Computed properties of Co2Ni2AsP (Imma)

Co2Ni2AsP was modelled from CoPdP (P4/nmm) by replacing Pd by Ni, then replacing 50% of the P by As in an ordered pattern.

r2SCAN: meta-GGA DFT (our DFT code), gave the structure
HSE06: hybrid DFT (our DFT code), relaxed for itself
PBEsol: plane-wave DFT (our DFT code), relaxed for itself
MACE-MPA-0: machine-learned potential, relaxed for itself

Computing times, on virtual CPUs of a shared AMD EPYC server
Method | k-points | One run
r2SCAN (our DFT code) | 7×7×7 | 1.8 min on 1 CPU
r2SCAN (GPAW) | 7×7×7 | not given
PBEsol (our DFT code) | 7×7×7 | 64 s on 1 CPU
r2SCAN+rVV10 (our DFT code) | 7×7×7 | 60 s on 1 CPU
HSE03 (our DFT code) | 7×7×7 | 1.7 min on 12 CPUs
HSE06 (our DFT code) | 7×7×7 | 54 s on 12 CPUs
MACE-MPA-0 | n/a | under 1 s on 1 CPU
PBEsol+DMFT (w2dynamics) | 8×8×8 | not given
One run is the wall time to compute the 12-atom cell from scratch, at fixed geometry with those k-points, plus any analysis of its bands, orbitals and charges, which differs between methods. DMFT's k-points and times are for primitive cells, which can have fewer atoms, and one run covers its bands and all the iterations of its loop.

The properties listed below are for a state with no moment on Co or Ni. The formation energy's elemental references include orthorhombic P. HSE06 tends to make a metal's bands too wide and its moments too large, so a GGA is often nearer to measurement. The density of states is a broadened average over interpolated bands, and can be 20% or more from the value at the Fermi level itself. A review of the runs doubts the density of states, as the average over energy may be far from the value at the Fermi level itself, and can even change the other way.

Formation energy (eV/atom): r2SCAN gives −0.310, HSE06 gives −0.234, PBEsol gives −0.443, MACE-MPA-0 gives −0.365
Volume per atom (Å³): r2SCAN gives 11.58, HSE06 gives 11.40, PBEsol gives 11.42, MACE-MPA-0 gives 11.88
Density of states within 0.4 eV of E_F (states/eV per atom): r2SCAN gives 0.40, HSE06 gives 0.20, PBEsol gives 0.45

It has no band gap in r2SCAN, and the states at the Fermi level are mainly Ni d and Co d. It has none in HSE03 or HSE06 either. VdW-DF2 in the program VASP disagrees on the volume per atom, giving 13.06 Å³. Dynamical mean-field theory (PBEsol+DMFT in w2dynamics; U = 7.3 eV and J = 0.88 eV on Co d; U = 8.5 eV and J = 0.93 eV on Ni d; a static U of 2 eV on As p and 2 eV on P p) describes the paramagnet at 600 K. Such results depend on U and J, and some true Mott insulators stay metals. The paramagnet is a Fermi liquid. It has a mass enhancement of 1.4 and no large unscreened d moment.

At 0 K, r2SCAN finds it unstable, with imaginary vibration at the zone centre (down to 35i cm⁻¹).

The crystal is orthorhombic (Imma). Its primitive cell in POSCAR format:
Co2Ni2AsP
1.0
-3.5217 3.5217 0
-3.499 -3.499 0
3.5104 -0.0113 5.6374
As P Co Ni
2 2 4 4
Direct
0.1209 0.1209 0.7417
0.3791 0.8791 0.2583
0.6295 0.6295 0.759
0.8705 0.3705 0.241
0.995 0 0
0.505 0.5 0
0.995 0.5 0
0.505 0 0
0.9228 0.9228 0.3457
0.4378 0.4378 0.3755
0.5772 0.0772 0.6543
0.0622 0.5622 0.6245